Relaxed structures: TiAl2

The amount of Mn in TiAl2 was varied, by putting it in place of one Al atom (next to 6 Al and 6 Ti) in cells of 24 and 12 atoms. In each cell the atoms and the lattice relaxed.

Mn substituting for Al (next to 6 Al and 6 Ti) in TiAl2 (I41/amd), 6.25% Mn, spin-polarized, relaxed in PBEsol:
24
Lattice="-3.9219 3.9077 0 3.9213 3.9071 0 1.9606 1.9535 -12.0477" pbc="T T T"
Ti 1.961 1.954 -10.171
Ti 1.96 5.861 -10.166
Al 0 3.907 -9.999
Al 3.921 3.907 -9.972
Al -0.003 5.858 -8.106
Al 3.924 5.864 -8.106
Ti 1.963 3.912 -7.902
Ti 1.957 7.81 -7.902
Al 1.961 1.954 -6.026
Al 0 3.907 -6.009
Al 3.921 3.907 -6.003
Al 1.96 5.861 -5.989
Ti -1.961 3.918 -4.111
Ti 1.96 3.897 -4.111
Al 0.048 1.953 -3.88
Al -0.049 5.862 -3.88
Al 1.96 5.861 -2.083
Mn 1.961 1.954 -2.013
Ti 0 3.907 -1.918
Ti 3.921 3.907 -1.917
Al 1.96 3.859 -0.057
Al -1.961 3.956 -0.057
Al 0.03 1.954 -0.05
Al -0.03 5.861 -0.05

Mn substituting for Al (next to 6 Al and 6 Ti) in TiAl2 (I41/amd), 12.5% Mn, spin-polarized, relaxed in PBEsol:
12
Lattice="0 3.864 0 -3.9 0 0 1.95 -1.932 12.0937" pbc="T T T"
Ti 0 0 1.899
Al -1.95 1.932 2.053
Al -1.95 0 3.957
Ti 0 1.932 4.158
Al 0 0 6.07
Al -1.95 1.932 6.078
Ti 0 1.932 7.986
Al -1.95 0 8.227
Mn 0 0 10.064
Ti -1.95 1.932 10.148
Al -1.95 0 12.015
Al 0 1.932 12.001
